Relaxed structures from a DFT study of interstitial Zn in GeO2 (P3121)

They can include metastable forms and reference structures, such as a clean host or a free molecule. Learned potentials proposed many of the starting structures, and made any amorphous part.

A periodic cell (Ge54O108Zn, charge +1, atomic moments summing to 0.7 μB), relaxed in r2SCAN:
163
Lattice="7.4813 -4.3193 -11.3487 0 8.6387 -11.3487 7.4813 4.3193 11.3487" pbc="T T T"
O 8.022 2.556 -17.453
Ge 6.329 2.368 -16.995
O 5.732 3.951 -16.518
O 6.144 1.299 -15.602
O 3.686 5.657 -15.617
O 8.668 5.668 -15.619
Ge 7.219 -0.012 -15.132
Ge 4.72 4.324 -15.116
Ge 9.706 4.324 -15.148
O 8.675 2.988 -14.651
O 11.194 7.285 -14.657
O 6.179 7.337 -14.62
O 10.738 4.661 -13.755
O 8.22 0.36 -13.724
O 5.723 4.702 -13.709
Ge 8.874 1.926 -13.252
Ge 11.399 6.218 -13.264
Ge 6.376 6.263 -13.233
O 5.57 1.687 -12.754
O 3.058 5.995 -12.752
O 8.049 6.004 -12.761
O 10.579 6.905 -11.855
O 8.069 2.618 -11.839
O 5.54 6.975 -11.827
Ge 6.396 2.374 -11.354
Ge 8.909 6.667 -11.37
Ge 3.891 6.612 -11.338
O 8.282 8.249 -10.887
O 13.247 8.214 -10.853
O 8.338 -0.417 -10.824
O 5.748 3.933 -10.848
O 10.73 3.907 -10.847
O 3.234 8.194 -10.724
O 8.577 -3.096 -9.953
O 11.161 1.225 -9.981
O 6.222 1.296 -9.965
O 8.684 5.63 -9.96
O 3.681 5.592 -9.924
O 13.647 5.57 -9.936
Ge 7.263 -0.025 -9.459
Ge 9.712 4.29 -9.454
Ge 7.292 8.577 -9.476
Ge 12.224 8.594 -9.466
Ge 4.736 4.258 -9.439
Ge 2.035 8.5 -9.364
O 6.209 -1.355 -8.991
O 3.694 2.93 -8.953
O 8.665 2.962 -8.968
O 6.155 7.33 -8.984
O 11.163 7.279 -8.979
O 1.063 7.148 -8.897
O 3.275 8.99 -8.168
O 10.719 4.66 -8.053
O 8.238 8.993 -8.06
O 13.235 8.969 -8.065
O 8.264 0.336 -8.049
O 5.739 4.672 -8.047
Ge 6.37 -2.415 -7.586
Ge 8.862 1.92 -7.554
Ge 11.351 6.229 -7.57
Ge 6.353 6.251 -7.577
Ge 3.88 1.877 -7.543
Ge 1.321 6.095 -7.473
O 8.05 -2.653 -7.09
O 5.56 1.671 -7.056
O 10.544 1.699 -7.08
O 3.028 5.976 -7.068
O 8.032 6.034 -7.1
O 13.024 5.999 -7.07
O 5.531 10.253 -7.022
O 5.567 -1.718 -6.175
O 10.478 -1.607 -6.207
O 8.039 2.623 -6.157
O 10.534 6.942 -6.175
O 5.522 6.959 -6.189
O 3.062 2.588 -6.148
O 13.05 2.597 -6.145
Ge 3.891 -1.953 -5.69
Ge 8.812 -1.915 -5.676
Ge 1.385 2.361 -5.663
Ge 6.365 2.397 -5.662
Ge 11.367 2.382 -5.673
Ge 3.853 6.718 -5.687
Ge 8.86 6.713 -5.692
O 3.239 -0.387 -5.221
O 8.187 -0.343 -5.202
O 0.764 3.939 -5.179
O 5.714 3.964 -5.186
O 10.765 3.968 -5.204
O 3.206 8.298 -5.239
O 8.222 8.276 -5.193
O 1.207 1.307 -4.254
O 11.174 1.311 -4.276
O 3.685 5.694 -4.257
O 8.677 5.651 -4.29
O 6.172 1.372 -4.226
O 6.196 9.961 -4.241
Ge 2.247 -0.04 -3.803
Ge 7.218 0.027 -3.77
Ge 12.23 -0.015 -3.792
Ge 9.749 4.343 -3.81
Ge 4.73 4.364 -3.778
Ge 7.228 8.613 -3.773
O 8.737 2.973 -3.349
O 13.676 2.956 -3.311
O 6.185 7.279 -3.289
O 11.167 7.307 -3.285
O 8.679 11.608 -3.276
O 3.628 3.082 -3.235
O 3.325 0.333 -2.438
O 13.266 0.325 -2.399
O 8.278 0.368 -2.393
O 5.755 4.663 -2.368
O 10.739 4.68 -2.388
O 8.243 8.964 -2.368
Ge 3.928 1.912 -1.974
Ge 9.021 1.907 -1.979
Ge 13.895 1.896 -1.922
Ge 6.389 6.238 -1.876
Ge 11.376 6.244 -1.889
Ge 8.856 10.538 -1.883
O 0.632 1.682 -1.463
O 10.676 1.665 -1.448
O 3.062 5.972 -1.408
O 8.061 5.983 -1.396
O 5.584 10.28 -1.407
O 5.57 1.676 -1.338
O 8.239 2.649 -0.553
O 13.131 2.578 -0.48
O 5.555 6.91 -0.47
O 10.561 6.931 -0.479
O 8.064 11.218 -0.454
O 3.131 2.298 -0.373
Ge 6.574 2.488 -0.106
Ge 1.354 2.303 0.009
Ge 11.446 2.363 -0.008
Ge 3.876 6.665 -0.002
Ge 8.89 6.672 0.005
Ge 6.38 10.956 0.019
O 10.799 3.925 0.478
O 5.864 3.979 0.49
O 8.238 8.228 0.509
Zn 4.289 1.199 0.978
O 6.243 1.292 1.252
O 11.204 1.3 1.38
O 8.707 5.594 1.393
Ge 4.813 4.312 1.884
Ge 9.767 4.275 1.871
Ge 7.196 8.547 1.898
O 3.918 2.782 2.279
O 8.697 2.948 2.343
O 6.167 7.197 2.371
O 10.75 4.625 3.297
O 8.185 8.861 3.341
O 5.719 4.618 3.353
Ge 8.889 1.921 3.771
Ge 6.379 6.197 3.815
Ge 3.86 1.885 3.872
O 10.558 1.661 4.256
O 8.054 5.954 4.292
O 8.053 2.608 5.166
Ge 6.395 2.359 5.693
O 5.748 3.931 6.146

A periodic cell (Ge24O48Zn, charge +2), relaxed in r2SCAN:
73
Lattice="-4.9875 -8.6387 0 -9.9751 0 0 0 0 -11.3487" pbc="T T T"
Ge -3.696 -6.309 -11.342
Ge -1.127 -1.761 -11.267
O -9.595 -4.808 -11.025
O -4.185 -4.685 -10.888
O -6.768 -0.369 -10.918
O -1.824 -0.234 -10.84
O -11.286 -2.972 -9.987
O -6.29 -3.015 -9.965
O -13.764 -7.324 -9.92
O -8.833 -7.23 -9.875
Ge -5.21 -4.316 -9.474
Ge -7.707 -0.005 -9.456
Ge -7.791 -8.564 -9.374
Ge -10.277 -4.301 -9.405
O -6.205 -5.692 -9.016
O -8.741 -1.345 -8.973
O -3.787 -1.321 -8.978
O -11.319 -5.604 -8.883
O -9.075 -3.998 -8.179
O -11.638 -8.289 -8.094
O -4.18 -3.967 -8.09
O -6.705 -8.269 -8.028
Ge -6.001 -6.713 -7.589
Ge -8.491 -2.427 -7.599
Ge -3.553 -2.402 -7.594
Ge -11.044 -6.731 -7.538
O -1.856 -2.633 -7.169
O -9.351 -6.967 -7.111
O -4.328 -6.974 -7.108
O -6.826 -2.714 -7.122
O -6.823 -6.046 -6.171
O -9.338 -1.815 -6.172
O -4.343 -1.739 -6.16
O -11.819 -6.093 -6.076
Ge -13.531 -6.283 -5.681
Ge -8.486 -6.347 -5.707
Ge -11.034 -1.991 -5.731
Ge -6.021 -2.014 -5.712
O -6.742 -0.455 -5.3
O -9.102 -4.771 -5.17
O -4.192 -4.723 -5.185
O -1.644 -0.427 -5.175
O -11.288 -3.115 -4.375
O -8.744 -7.39 -4.301
O -13.737 -7.346 -4.277
O -6.229 -3.013 -4.267
Ge -10.215 -4.406 -3.892
Ge -7.799 -0.138 -3.94
Ge -5.223 -4.38 -3.796
Ge -2.703 -0.079 -3.81
O -8.852 -1.438 -3.392
O -6.297 -5.689 -3.314
O -3.732 -1.427 -3.341
O -11.263 -5.593 -3.057
O -11.751 -8.513 -2.502
O -6.77 -8.327 -2.351
O -4.204 -4.029 -2.374
O -9.46 -3.899 -2.315
Ge -11.111 -7.012 -1.959
Ge -6.171 -6.734 -1.9
Ge -8.636 -2.354 -1.91
Ge -3.674 -2.423 -1.905
O -9.461 -7.132 -1.389
O -4.516 -7.013 -1.371
O -7.001 -2.694 -1.39
O -1.993 -2.664 -1.254
Zn -11.087 -4.409 -1.102
O -11.979 -6.137 -0.616
O -7.041 -5.969 -0.548
O -4.488 -1.689 -0.539
O -9.461 -1.631 -0.519
Ge -8.671 -6.326 -0.02
Ge -6.15 -1.956 -0.017

A periodic cell (Ge54O108Zn, charge +2), relaxed in r2SCAN:
163
Lattice="7.4813 -4.3193 -11.3487 0 8.6387 -11.3487 7.4813 4.3193 11.3487" pbc="T T T"
O 8.03 2.666 -17.548
Ge 6.359 2.43 -17.044
O 5.715 3.994 -16.563
O 8.635 5.645 -15.659
O 6.192 1.385 -15.629
O 3.676 5.674 -15.61
Ge 7.258 0.076 -15.16
Ge 9.637 4.277 -15.194
Ge 4.718 4.331 -15.14
O 8.618 2.937 -14.678
O 6.175 7.317 -14.656
O 11.163 7.312 -14.648
O 10.615 4.639 -13.766
O 8.232 0.35 -13.708
O 5.73 4.689 -13.737
Ge 11.234 6.2 -13.288
Ge 6.381 6.253 -13.264
Ge 8.855 1.941 -13.233
O 5.546 1.697 -12.755
O 8.049 6.02 -12.755
O 3.002 6.02 -12.719
O 5.553 6.948 -11.861
O 8.031 2.637 -11.837
O 10.529 6.92 -11.842
Ge 6.352 2.414 -11.359
Ge 3.902 6.684 -11.349
Ge 8.845 6.707 -11.335
O 5.717 3.976 -10.865
O 10.738 3.967 -10.852
O 3.232 8.255 -10.882
O 8.236 8.282 -10.851
O 8.264 -0.277 -10.812
O 13.269 8.086 -10.813
O 8.7 -3.102 -10.123
O 11.173 1.33 -9.95
O 6.148 1.355 -9.951
O 13.575 5.471 -9.889
O 8.668 5.648 -9.936
O 3.678 5.656 -9.94
Ge 9.706 4.311 -9.457
Ge 7.197 0.061 -9.416
Ge 4.721 4.319 -9.446
Ge 2.362 8.624 -9.399
Ge 7.223 8.645 -9.447
Ge 12.193 8.616 -9.425
O 6.233 -1.355 -9.016
O 3.672 2.994 -8.961
O 8.676 2.97 -8.972
O 6.174 7.314 -8.971
O 11.189 7.262 -8.984
O 1.212 7.356 -8.987
O 5.734 4.688 -8.051
O 13.303 9.003 -8.121
O 8.224 0.379 -8.026
O 10.712 4.66 -8.044
O 8.238 9.006 -8.047
O 3.304 9.051 -8.011
Ge 6.384 -2.369 -7.571
Ge 3.88 1.938 -7.559
Ge 1.369 6.261 -7.582
Ge 6.372 6.256 -7.569
Ge 8.873 1.948 -7.544
Ge 11.346 6.219 -7.55
O 8.071 -2.592 -7.121
O 5.557 1.699 -7.078
O 10.542 1.685 -7.053
O 3.048 6.044 -7.117
O 8.045 6.021 -7.08
O 13.031 6.027 -7.087
O 5.548 -1.683 -6.182
O 3.064 2.629 -6.152
O 5.543 6.96 -6.174
O 10.534 6.956 -6.171
O 10.546 -1.656 -6.147
O 8.05 2.644 -6.149
O 13.039 2.593 -6.13
Ge 3.876 -1.924 -5.675
Ge 8.862 -1.912 -5.689
Ge 1.393 2.401 -5.661
Ge 6.373 2.402 -5.675
Ge 11.357 2.389 -5.652
Ge 3.87 6.711 -5.698
Ge 8.861 6.71 -5.675
O 3.246 -0.356 -5.169
O 8.223 -0.351 -5.199
O 0.772 3.986 -5.204
O 5.743 3.975 -5.202
O 10.735 3.963 -5.178
O 3.204 8.269 -5.222
O 8.235 8.282 -5.18
O 6.174 1.345 -4.271
O 3.669 5.655 -4.296
O 8.673 5.661 -4.269
O 6.184 9.981 -4.262
O 11.191 1.346 -4.231
O 1.201 1.376 -4.227
Ge 2.237 0.025 -3.779
Ge 7.218 0.011 -3.792
Ge 12.218 -0.002 -3.768
Ge 4.73 4.34 -3.807
Ge 9.712 4.328 -3.782
Ge 7.191 8.616 -3.801
O 3.697 2.992 -3.324
O 8.673 2.991 -3.301
O 13.668 3.067 -3.341
O 6.159 7.287 -3.307
O 11.16 7.318 -3.304
O 8.625 11.704 -3.23
O 8.237 0.359 -2.391
O 13.244 0.409 -2.362
O 5.714 4.679 -2.378
O 10.728 4.686 -2.38
O 8.173 9.001 -2.367
O 3.191 0.401 -2.336
Ge 13.768 2.039 -1.95
Ge 3.934 1.945 -1.935
Ge 8.859 1.93 -1.906
Ge 6.36 6.242 -1.893
Ge 11.355 6.259 -1.903
Ge 8.844 10.548 -1.926
O 5.429 10.174 -1.461
O 5.579 1.682 -1.398
O 10.537 1.694 -1.409
O 3.045 6.022 -1.399
O 8.037 6.01 -1.413
O 0.443 1.665 -1.225
O 8.064 2.622 -0.486
O 13.011 2.615 -0.472
O 3.108 2.699 -0.538
O 5.547 6.963 -0.498
O 10.533 6.956 -0.5
O 7.848 11.215 -0.538
Zn 0.077 0.133 0
Ge 6.394 2.389 0.009
Ge 11.317 2.405 -0.002
Ge 1.475 2.555 0
Ge 3.876 6.715 -0.001
Ge 8.865 6.695 -0.015
Ge 6.181 10.709 -0.001
O 5.746 3.955 0.485
O 10.717 3.965 0.51
O 8.206 8.26 0.49
O 6.177 1.333 1.406
O 11.195 1.294 1.369
O 8.669 5.664 1.406
Ge 4.734 4.321 1.883
Ge 9.704 4.335 1.914
Ge 7.231 8.511 1.937
O 3.667 2.986 2.358
O 8.675 2.988 2.387
O 6.189 7.194 2.415
O 5.715 4.613 3.327
O 10.729 4.687 3.305
O 8.23 9.005 3.296
Ge 8.871 1.933 3.79
Ge 3.917 2.005 3.81
Ge 6.365 6.166 3.843
O 5.583 1.735 4.281
O 10.555 1.7 4.261
O 8.051 5.981 4.31
O 8.081 2.629 5.212
Ge 6.405 2.404 5.694
O 5.774 3.97 6.198

A periodic cell (Ge24O48Zn, charge +2), relaxed in r2SCAN:
73
Lattice="-4.9875 -8.6387 0 -9.9751 0 0 0 0 -11.3487" pbc="T T T"
Ge -8.532 -6.249 -11.321
O -6.732 -0.361 -10.869
O -4.267 -4.866 -10.777
O -8.988 -4.621 -10.804
O -1.729 -0.35 -10.848
Zn -12.384 -4.47 -10.401
O -13.943 -7.478 -10.001
O -11.108 -3.059 -10.037
O -6.311 -2.994 -9.958
O -8.788 -7.31 -9.938
Ge -7.777 -0.052 -9.485
Ge -5.339 -4.322 -9.39
Ge -9.871 -4.218 -9.353
Ge -2.762 -0.004 -9.445
O -11.151 -5.448 -9.014
O -3.746 -1.387 -8.99
O -6.374 -5.634 -8.907
O -8.725 -1.43 -8.942
O -4.046 -3.968 -8.226
O -11.784 -8.144 -8.131
O -6.743 -8.297 -8.044
O -9.022 -3.935 -7.878
Ge -11.113 -6.613 -7.616
Ge -6.15 -6.731 -7.515
Ge -3.529 -2.395 -7.55
Ge -8.448 -2.314 -7.432
O -9.443 -6.854 -7.144
O -4.447 -6.897 -7.12
O -1.837 -2.635 -7.112
O -6.753 -2.499 -7.049
O -11.946 -5.902 -6.243
O -6.969 -6.041 -6.122
O -4.296 -1.717 -6.117
O -9.351 -1.634 -6.094
Ge -8.656 -6.259 -5.668
Ge -3.622 -6.217 -5.712
Ge -11.043 -1.923 -5.677
Ge -5.97 -1.885 -5.578
O -4.291 -4.666 -5.214
O -1.759 -0.367 -5.226
O -9.26 -4.697 -5.139
O -6.601 -0.307 -5.128
O -8.901 -7.393 -4.331
O -13.744 -7.286 -4.321
O -6.284 -2.979 -4.235
O -11.268 -2.936 -4.247
Ge -2.863 -0.091 -3.881
Ge -12.693 -8.59 -3.791
Ge -5.28 -4.355 -3.784
Ge -10.259 -4.289 -3.747
O -6.374 -5.677 -3.366
O -3.846 -1.456 -3.344
O -8.738 -1.303 -3.337
O -11.357 -5.561 -3.215
O -6.928 -8.358 -2.41
O -11.786 -8.204 -2.314
O -4.28 -4.044 -2.348
O -9.257 -3.914 -2.339
Ge -6.238 -6.799 -2.028
Ge -3.643 -2.459 -1.91
Ge -8.549 -2.356 -1.944
Ge -11.158 -6.639 -1.843
O -4.548 -7.116 -1.581
O -6.897 -2.626 -1.415
O -9.497 -6.825 -1.325
O -2.02 -2.794 -1.239
O -9.387 -1.617 -0.552
O -6.866 -6.117 -0.518
O -4.406 -1.766 -0.469
O -12.148 -6.024 -0.445
Ge -3.878 -6.518 -0.109
Ge -11.043 -1.856 -0.072
Ge -6.095 -1.926 -0.014

A periodic cell (Ge24O48Zn), relaxed in r2SCAN:
73
Lattice="-4.9875 -8.6387 0 -9.9751 0 0 0 0 -11.3487" pbc="T T T"
Ge -13.541 -6.346 -11.302
Ge -8.651 -6.328 -11.329
O -1.926 -0.456 -10.904
O -9.211 -4.732 -10.839
O -4.157 -4.795 -10.726
O -6.596 -0.038 -10.691
Zn -5.323 -1.341 -10.52
O -6.203 -3.142 -10.197
O -11.321 -3.038 -9.971
O -13.899 -7.381 -9.922
O -8.862 -7.382 -9.915
Ge -10.266 -4.356 -9.468
Ge -12.742 -8.623 -9.417
Ge -7.735 -8.638 -9.426
Ge -5.274 -4.416 -9.409
O -11.292 -5.704 -8.989
O -8.771 -1.371 -8.99
O -3.872 -1.334 -8.988
O -6.355 -5.711 -8.91
O -6.744 -8.341 -8.018
O -9.288 -3.973 -8.045
O -4.282 -3.964 -8.023
O -11.847 -8.272 -7.901
Ge -11.103 -6.723 -7.554
Ge -8.628 -2.407 -7.581
Ge -6.124 -6.761 -7.509
Ge -3.681 -2.397 -7.531
O -4.437 -7.007 -7.1
O -9.421 -6.925 -7.066
O -6.952 -2.642 -7.077
O -1.992 -2.563 -7.098
O -11.909 -5.948 -6.183
O -9.445 -1.695 -6.185
O -4.508 -1.637 -6.183
O -6.938 -6.047 -6.123
Ge -8.63 -6.207 -5.655
Ge -3.607 -6.238 -5.742
Ge -6.174 -1.922 -5.656
Ge -1.142 -1.896 -5.691
O -4.362 -4.691 -5.389
O -9.213 -4.62 -5.175
O -6.814 -0.366 -5.163
O -1.76 -0.314 -5.226
O -8.809 -7.262 -4.252
O -13.79 -7.207 -4.287
O -11.316 -2.966 -4.302
O -6.286 -3.005 -4.266
Ge -5.223 -4.364 -3.89
Ge -12.81 -8.578 -3.773
Ge -7.729 -8.572 -3.802
Ge -10.216 -4.24 -3.76
O -6.272 -5.653 -3.293
O -11.226 -5.599 -3.297
O -3.776 -1.269 -3.317
O -8.952 -1.198 -3.298
O -3.945 -4.029 -2.716
O -6.705 -8.257 -2.406
O -11.776 -8.202 -2.408
O -9.207 -3.837 -2.373
Ge -3.457 -2.46 -2.063
Ge -11.109 -6.673 -1.904
Ge -6.078 -6.701 -1.874
Ge -8.643 -2.222 -1.878
O -1.802 -2.62 -1.506
O -9.442 -6.981 -1.406
O -4.405 -6.932 -1.399
O -6.988 -2.167 -1.413
Ge -5.987 -3.569 -0.808
O -4.498 -2.268 -0.661
O -11.911 -5.96 -0.499
O -6.947 -6.213 -0.401
O -9.458 -1.603 -0.432
Ge -11.105 -1.964 -0.008

A periodic cell (Ge54O108Zn), relaxed in r2SCAN:
163
Lattice="7.4813 -4.3193 -11.3487 0 8.6387 -11.3487 7.4813 4.3193 11.3487" pbc="T T T"
O 8.029 2.613 -17.492
Ge 6.34 2.425 -17.036
O 5.713 3.997 -16.559
O 6.131 1.384 -15.634
O 3.696 5.685 -15.64
O 8.672 5.677 -15.64
Ge 7.158 0.049 -15.125
Ge 4.721 4.346 -15.137
Ge 9.705 4.34 -15.141
O 6.215 7.308 -14.653
O 8.672 3.015 -14.644
O 11.193 7.336 -14.626
O 8.178 0.428 -13.748
O 5.745 4.692 -13.743
O 10.722 4.697 -13.742
Ge 6.401 6.248 -13.254
Ge 8.835 1.96 -13.229
Ge 11.354 6.258 -13.243
O 5.552 1.727 -12.763
O 8.075 6.009 -12.765
O 7.959 -2.168 -12.733
O 3.086 6.003 -12.733
O 8.022 2.714 -11.854
O 5.588 6.917 -11.837
O 10.55 6.935 -11.823
Ge 11.346 2.382 -11.354
Ge 6.371 2.388 -11.339
Ge 3.937 6.61 -11.308
Ge 8.875 6.691 -11.344
O 8.228 8.255 -10.857
O 10.721 3.94 -10.842
O 5.735 3.956 -10.845
O 13.25 8.218 -10.849
O 8.407 0.005 -10.705
O 3.381 8.157 -10.702
O 11.186 1.292 -9.96
O 6.083 1.364 -9.929
O 3.679 5.559 -9.922
O 8.67 5.636 -9.942
O 13.596 5.571 -9.905
Ge 7.227 0.093 -9.454
Ge 7.2 8.601 -9.463
Ge 12.217 8.634 -9.473
Ge 4.733 4.25 -9.424
Ge 9.7 4.299 -9.443
Ge 2.249 8.556 -9.398
O 6.227 -1.314 -9.031
O 8.67 2.964 -8.952
O 6.158 7.271 -8.976
O 11.164 7.311 -8.981
O 3.655 2.956 -8.926
O 1.172 7.253 -8.927
O 10.718 4.679 -8.05
O 8.185 8.981 -8.051
O 13.234 9.019 -8.08
O 5.742 4.645 -8.025
O 3.216 9.022 -7.998
O 8.087 0.402 -7.91
Ge 6.387 -2.358 -7.628
Ge 6.357 6.227 -7.562
Ge 11.346 6.254 -7.58
Ge 3.853 1.902 -7.523
Ge 8.838 1.936 -7.52
Ge 1.357 6.194 -7.524
O 8.06 -2.595 -7.114
O 10.524 1.697 -7.061
O 3.04 6 -7.054
O 8.034 6.011 -7.078
O 13.023 6.037 -7.093
O 10.519 10.242 -7.122
O 5.531 1.704 -7.043
O 5.551 -1.696 -6.217
O 10.512 -1.624 -6.184
O 10.53 6.946 -6.173
O 5.535 6.958 -6.179
O 3.04 2.617 -6.126
O 13.016 2.61 -6.137
O 8.041 2.689 -6.132
Ge 3.881 -1.981 -5.756
Ge 8.839 -1.895 -5.688
Ge 6.366 2.423 -5.664
Ge 11.336 2.394 -5.654
Ge 3.865 6.731 -5.674
Ge 8.857 6.714 -5.683
Ge 1.377 2.375 -5.607
O 3.145 -0.433 -5.368
O 8.232 -0.33 -5.175
O 0.704 3.933 -5.154
O 5.746 4.001 -5.19
O 10.711 3.968 -5.182
O 3.236 8.305 -5.199
O 8.22 8.284 -5.205
O 11.145 1.336 -4.256
O 6.174 1.36 -4.262
O 3.692 5.698 -4.253
O 8.667 5.674 -4.269
O 6.17 9.971 -4.277
O 1.242 1.288 -4.218
Ge 2.302 -0.081 -3.865
Ge 7.221 0.033 -3.772
Ge 9.709 4.344 -3.775
Ge 4.746 4.373 -3.785
Ge 7.229 8.649 -3.791
Ge 12.228 0.045 -3.741
O 3.717 3.038 -3.294
O 8.664 3.018 -3.279
O 13.52 3.095 -3.309
O 6.177 7.332 -3.281
O 11.152 7.345 -3.284
O 8.723 11.589 -3.285
O 3.583 0.27 -2.696
O 8.247 0.38 -2.379
O 13.234 0.46 -2.356
O 5.758 4.708 -2.38
O 10.715 4.715 -2.375
O 8.26 8.982 -2.4
Ge 4.047 1.847 -2.041
Ge 8.873 1.949 -1.892
Ge 13.79 2.083 -1.879
Ge 6.384 6.274 -1.883
Ge 11.357 6.279 -1.887
Ge 8.89 10.538 -1.867
O 5.712 1.696 -1.492
O 10.537 1.697 -1.4
O 3.029 6.005 -1.392
O 8.051 6.019 -1.387
O 5.541 10.302 -1.405
Ge 1.483 0.758 -0.793
O 2.994 2.063 -0.654
O 8.091 2.638 -0.455
O 12.957 2.719 -0.464
O 5.546 6.926 -0.468
O 10.539 6.952 -0.468
O 8.031 11.051 -0.407
Ge 6.415 2.353 -0.012
Ge 11.314 2.409 0.02
Ge 8.87 6.697 0.023
Ge 6.333 10.934 0.036
O 5.674 3.891 0.44
O 10.655 3.963 0.505
O 8.212 8.252 0.517
Zn 2.189 3.008 0.838
O 1.321 1.199 1.17
O 6.168 1.303 1.382
O 11.159 1.315 1.397
O 8.636 5.65 1.43
Ge 9.675 4.317 1.922
Ge 4.811 4.35 1.9
Ge 7.2 8.588 1.921
O 3.674 3.02 2.343
O 8.634 2.981 2.401
O 6.172 7.244 2.409
O 5.779 4.643 3.327
O 10.711 4.659 3.309
O 8.2 8.949 3.336
Ge 8.84 1.901 3.783
Ge 3.849 1.952 3.802
Ge 6.383 6.232 3.839
O 5.528 1.759 4.257
O 8.046 5.982 4.337
O 8.032 2.606 5.188
Ge 6.358 2.41 5.685
O 5.743 3.977 6.193

A periodic cell (Ge24O48Zn), relaxed in r2SCAN:
73
Lattice="-4.9875 -8.6387 0 -9.9751 0 0 0 0 -11.3487" pbc="T T T"
Ge -13.617 -6.379 -11.322
Ge -8.752 -6.36 -11.346
Ge -5.957 -2.145 -11.229
Ge -10.988 -2.007 -11.232
O -9.368 -4.782 -10.889
O -6.68 -0.551 -10.921
O -4.245 -4.818 -10.797
O -1.75 -0.44 -10.839
O -13.785 -7.526 -9.999
O -8.831 -7.397 -9.915
O -11.255 -3.04 -9.831
O -6.045 -2.947 -9.658
Ge -7.7 -0.191 -9.529
Ge -10.263 -4.435 -9.413
Ge -2.755 -0.064 -9.439
Ge -5.119 -4.39 -9.307
O -8.689 -1.569 -9.052
O -11.297 -5.802 -9.037
O -6.248 -5.67 -8.898
O -3.712 -1.428 -8.896
O -11.749 -8.395 -8.091
O -6.711 -8.323 -8.053
O -9.2 -4.124 -8.035
O -4.01 -4.057 -7.972
Ge -11.131 -6.822 -7.6
Ge -8.558 -2.543 -7.579
Ge -6.122 -6.764 -7.52
Ge -3.508 -2.43 -7.452
O -9.471 -7.05 -7.053
O -4.436 -6.922 -7.04
O -6.917 -2.79 -6.978
O -1.871 -2.672 -6.886
O -11.901 -5.923 -6.293
O -9.355 -1.694 -6.261
O -4.446 -1.657 -6.161
O -6.973 -6.087 -6.135
Ge -3.601 -6.006 -5.781
Ge -8.665 -6.27 -5.688
Ge -6.121 -1.888 -5.685
Ge -10.945 -1.91 -5.544
O -4.319 -4.467 -5.3
O -6.79 -0.294 -5.323
O -9.253 -4.692 -5.208
O -1.794 -0.374 -5.217
O -13.615 -6.889 -4.269
O -8.819 -7.305 -4.245
O -6.226 -2.812 -4.16
O -11.135 -2.957 -4.135
Ge -12.903 -8.492 -4.028
Ge -5.18 -4.186 -3.78
O -9.347 -0.82 -3.777
Ge -2.785 -0.003 -3.818
Ge -10.103 -4.329 -3.682
O -11.214 -5.64 -3.286
O -6.29 -5.484 -3.305
O -3.719 -1.35 -3.208
O -11.93 -8.303 -2.525
O -6.704 -8.148 -2.445
O -8.973 -4.109 -2.369
O -4.095 -3.987 -2.405
Ge -8.033 -2.53 -2.094
Ge -11.162 -6.813 -1.981
Zn -9.885 -0.411 -2.009
Ge -6.242 -6.498 -1.89
Ge -3.489 -2.432 -1.821
O -9.518 -7.125 -1.395
O -4.61 -7.027 -1.355
O -1.818 -2.65 -1.345
O -6.708 -3.234 -1.019
O -11.986 -6.158 -0.553
O -9.417 -1.602 -0.573
O -7.062 -6.08 -0.422
O -4.313 -1.767 -0.415

A periodic cell (Ge24O48Zn, charge +2), relaxed in HSE06:
73
Lattice="-4.9875 -8.6387 0 -9.9751 0 0 0 0 -11.3487" pbc="T T T"
Ge -13.617 -6.343 -11.331
Ge -11.088 -1.991 -11.334
O -4.142 -4.784 -10.785
O -9.113 -4.705 -10.808
O -1.704 -0.449 -10.786
O -6.738 -0.462 -10.688
Zn -10.691 -7.425 -10.361
O -8.722 -7.363 -10.112
O -13.83 -7.431 -9.978
O -11.241 -3.111 -9.993
O -6.243 -3.078 -10.007
Ge -5.2 -4.355 -9.452
Ge -10.148 -4.331 -9.45
Ge -7.928 -0.126 -9.375
Ge -2.707 -0.043 -9.442
O -11.025 -5.832 -9.052
O -6.254 -5.649 -8.971
O -8.88 -1.436 -8.863
O -3.821 -1.268 -8.945
O -11.702 -8.203 -8.228
O -6.794 -8.195 -8.056
O -4.239 -3.899 -8.08
O -9.284 -3.996 -7.991
Ge -3.666 -2.344 -7.56
Ge -11.145 -6.715 -7.48
Ge -6.173 -6.654 -7.545
Ge -8.675 -2.462 -7.44
O -2.012 -2.53 -7.063
O -4.531 -6.894 -7.025
O -7.001 -2.596 -7.039
O -9.531 -6.979 -6.945
O -12.048 -5.939 -6.252
O -7.044 -5.97 -6.209
O -4.517 -1.679 -6.2
O -9.509 -1.738 -6.113
Ge -3.703 -6.194 -5.661
Ge -6.152 -1.91 -5.674
Ge -1.206 -1.897 -5.653
Ge -8.655 -6.235 -5.62
O -9.314 -4.697 -5.15
O -4.268 -4.636 -5.165
O -6.811 -0.357 -5.239
O -1.797 -0.34 -5.167
O -13.736 -7.251 -4.279
O -11.319 -2.948 -4.269
O -6.291 -2.929 -4.271
O -8.756 -7.247 -4.205
Ge -12.725 -8.587 -3.818
Ge -7.736 -8.587 -3.763
Ge -10.259 -4.221 -3.767
Ge -5.244 -4.223 -3.78
O -6.217 -5.591 -3.318
O -11.3 -5.498 -3.171
O -3.764 -1.251 -3.239
O -8.767 -1.217 -3.236
O -11.641 -8.203 -2.494
O -6.717 -8.193 -2.4
O -9.238 -3.847 -2.406
O -4.291 -3.842 -2.372
Ge -11.059 -6.675 -1.95
Ge -6.006 -6.674 -1.989
Ge -8.615 -2.308 -1.895
Ge -3.621 -2.318 -1.878
O -4.369 -6.91 -1.443
O -1.99 -2.605 -1.352
O -6.971 -2.55 -1.387
O -9.468 -6.914 -1.26
O -6.796 -5.989 -0.566
O -9.441 -1.722 -0.469
O -4.48 -1.645 -0.497
O -11.874 -6.354 -0.37
Ge -8.415 -6.159 -0.076
Ge -6.098 -2.006 -0.003
